Relaxed structures: In3P2As

One point defect at a time was put into In3P2As: In vacancy (next to 3 As and 1 P); In-on-P antisite (site 2 of 2). The perfect cell has 24 atoms. Its lattice was held, and the atoms relaxed.

A neutral In vacancy (next to 3 As and 1 P) in In3P2As (P3m1), 24-atom cell, relaxed in LDA:
{"group": "P3m1", "cell": {"a": 8.332, "c": 10.206}, "sites": [["As", "1c", "2/3", "1/3", 0.4183], ["As", "3d", 0.1911, 0.3821, 0.4039], ["In", "1a", 0, 0, 0.9962], ["In", "1c", "2/3", "1/3", 0.6776], ["In", "3d", 0.0124, 0.5062, 0.0077], ["In", "3d", 0.1684, 0.3368, 0.6622], ["In", "3d", 0.322, 0.161, 0.3323], ["P", "1a", 0, 0, 0.7428], ["P", "1b", "1/3", "2/3", 0.1111], ["P", "3d", 0.0042, 0.5021, 0.755], ["P", "3d", 0.3336, 0.1668, 0.0812]]}

A neutral In-on-P antisite (site 2 of 2) in In3P2As (P3m1), 24-atom cell, relaxed in LDA:
{"group": "P3m1", "cell": {"a": 8.332, "c": 10.206}, "sites": [["As", "1c", "2/3", "1/3", 0.4248], ["As", "3d", 0.1703, 0.3405, 0.4115], ["In", "1a", 0, 0, 0.0163], ["In", "1a", 0, 0, 0.7557], ["In", "1b", "1/3", "2/3", 0.3108], ["In", "1c", "2/3", "1/3", 0.6749], ["In", "3d", 0.1766, 0.3532, 0.6629], ["In", "3d", 0.337, 0.1685, 0.3319], ["In", "3d", 0.5017, 0.0034, 0.002], ["P", "1b", "1/3", "2/3", 0.0681], ["P", "3d", 0.3369, 0.1684, 0.0869], ["P", "3d", 0.5008, 0.0016, 0.7546]]}
